Relaxed structures: PtAu8Ag6

One point defect at a time was put into PtAu8Ag6: Au vacancy (next to 6 Ag and 7 Au); Ag-on-Au antisite (next to 6 Ag and 7 Au); Pt-on-Au antisite (next to 5 Ag, 7 Au and 1 Pt). The perfect cell has 30 atoms. Its lattice was held, and the atoms relaxed.

A neutral Au vacancy (next to 6 Ag and 7 Au) in PtAu8Ag6 (R-3), 30-atom cell, relaxed in r2SCAN:
{"group": "R3", "cell": {"a": 7.238, "c": 35.05}, "sites": [["Ag", "9b", 0.0234, 0.7794, 0.1456], ["Ag", "9b", 0.0264, 0.781, 0.6461], ["Ag", "9b", 0.1007, 0.4271, 0.0228], ["Ag", "9b", 0.1153, 0.4239, 0.5178], ["Au", "3a", 0, 0, 0.2106], ["Au", "3a", 0, 0, 0.2921], ["Au", "3a", 0, 0, 0.7148], ["Au", "9b", 0.0362, 0.4473, 0.1038], ["Au", "9b", 0.0577, 0.2536, 0.9322], ["Au", "9b", 0.1283, 0.7102, 0.7323], ["Au", "9b", 0.1365, 0.7191, 0.2316], ["Pt", "3a", 0, 0, 0.4963], ["Pt", "3a", 0, 0, 0.9992]]}

A neutral Au vacancy (next to 6 Ag and 7 Au) in PtAu8Ag6 (R-3), 30-atom cell, relaxed in PBEsol:
{"group": "R3", "cell": {"a": 7.154, "c": 34.727}, "sites": [["Ag", "9b", 0.022, 0.7779, 0.1456], ["Ag", "9b", 0.0257, 0.7803, 0.6462], ["Ag", "9b", 0.0998, 0.4263, 0.0226], ["Ag", "9b", 0.115, 0.4238, 0.5178], ["Au", "3a", 0, 0, 0.2105], ["Au", "3a", 0, 0, 0.2918], ["Au", "3a", 0, 0, 0.7151], ["Au", "9b", 0.039, 0.4465, 0.1035], ["Au", "9b", 0.0557, 0.2536, 0.932], ["Au", "9b", 0.1261, 0.7076, 0.7325], ["Au", "9b", 0.1346, 0.7178, 0.2319], ["Pt", "3a", 0, 0, 0.4968], ["Pt", "3a", 0, 0, 0.9992]]}

A neutral Ag-on-Au antisite (next to 6 Ag and 7 Au) in PtAu8Ag6 (R-3), 30-atom cell, relaxed in r2SCAN:
{"group": "R3", "cell": {"a": 7.238, "c": 35.05}, "sites": [["Ag", "3a", 0, 0, 0.7892], ["Ag", "9b", 0.0202, 0.7742, 0.6459], ["Ag", "9b", 0.021, 0.7752, 0.1463], ["Ag", "9b", 0.109, 0.4212, 0.0208], ["Ag", "9b", 0.111, 0.422, 0.5203], ["Au", "3a", 0, 0, 0.2099], ["Au", "3a", 0, 0, 0.2903], ["Au", "3a", 0, 0, 0.7092], ["Au", "9b", 0.0541, 0.2526, 0.4339], ["Au", "9b", 0.0545, 0.2519, 0.9337], ["Au", "9b", 0.1357, 0.7224, 0.7333], ["Au", "9b", 0.136, 0.7212, 0.2329], ["Pt", "3a", 0, 0, 0.0002], ["Pt", "3a", 0, 0, 0.5]]}

A neutral Ag-on-Au antisite (next to 6 Ag and 7 Au) in PtAu8Ag6 (R-3), 30-atom cell, relaxed in PBEsol:
{"group": "R3", "cell": {"a": 7.154, "c": 34.727}, "sites": [["Ag", "3a", 0, 0, 0.7894], ["Ag", "9b", 0.0198, 0.7738, 0.646], ["Ag", "9b", 0.0203, 0.7745, 0.1462], ["Ag", "9b", 0.1079, 0.421, 0.0208], ["Ag", "9b", 0.1095, 0.4216, 0.5203], ["Au", "3a", 0, 0, 0.21], ["Au", "3a", 0, 0, 0.2902], ["Au", "3a", 0, 0, 0.7096], ["Au", "9b", 0.0528, 0.253, 0.4338], ["Au", "9b", 0.0528, 0.2522, 0.9335], ["Au", "9b", 0.1337, 0.7201, 0.7333], ["Au", "9b", 0.1339, 0.7193, 0.233], ["Pt", "3a", 0, 0, 0.0001], ["Pt", "3a", 0, 0, 0.4999]]}

A neutral Pt-on-Au antisite (next to 5 Ag, 7 Au and 1 Pt) in PtAu8Ag6 (R-3), 30-atom cell, relaxed in r2SCAN:
30
Lattice="3.6188 -6.2679 0 3.6188 6.2679 0 0 4.1786 11.6832" pbc="T T T"
Ag 5.337 1.998 0.721
Ag 2.871 3.661 0.71
Ag 2.657 0.725 0.75
Au 3.637 -2.084 1.499
Au 5.622 -0.329 2.33
Au 0.509 1.585 2.344
Au 4.736 5.027 2.305
Au 3.095 0.481 3.541
Au 5.228 2.412 3.526
Au 2.514 3.312 3.522
Au 3.617 -2.126 4.327
Ag 5.53 0.115 5.145
Ag 0.966 1.376 5.146
Ag 4.36 4.715 5.12
Pt 3.617 2.068 5.854
Ag 2.886 -0.578 6.567
Ag 6.271 2.742 6.568
Ag 1.698 4.014 6.56
Au 3.597 6.227 7.387
Pt 4.729 0.849 8.101
Au 2.003 1.716 8.187
Au 4.138 3.618 8.185
Au 2.516 -0.846 9.343
Au 1.606 4.557 9.317
Au 6.694 2.584 9.359
Au 3.62 6.27 10.187
Ag 4.358 0.625 10.879
Ag 1.92 2.276 10.956
Ag 4.593 3.557 10.982
Pt 3.637 -2.044 11.671

A neutral Pt-on-Au antisite (next to 5 Ag, 7 Au and 1 Pt) in PtAu8Ag6 (R-3), 30-atom cell, relaxed in PBEsol:
30
Lattice="3.5768 -6.1952 0 3.5768 6.1952 0 0 4.1302 11.5758" pbc="T T T"
Ag 2.628 0.704 0.736
Ag 5.274 1.971 0.718
Ag 2.833 3.616 0.7
Au 3.593 -2.06 1.492
Au 5.549 -0.318 2.316
Au 0.518 1.567 2.323
Au 4.675 4.956 2.29
Au 3.047 0.48 3.499
Au 5.181 2.378 3.494
Au 2.491 3.285 3.48
Au 3.579 -2.092 4.284
Ag 5.46 0.114 5.099
Ag 0.951 1.372 5.094
Ag 4.31 4.66 5.072
Pt 3.572 2.048 5.802
Ag 2.841 -0.564 6.503
Ag 6.198 2.71 6.506
Ag 1.681 3.98 6.503
Au 3.564 6.162 7.317
Pt 4.669 0.823 8.035
Au 1.97 1.713 8.116
Au 4.101 3.583 8.111
Au 1.601 4.484 9.238
Au 2.496 -0.827 9.252
Au 6.607 2.553 9.268
Au 3.58 6.196 10.085
Ag 4.313 0.606 10.789
Ag 1.892 2.234 10.861
Ag 4.538 3.512 10.878
Pt 3.592 -2.026 11.566
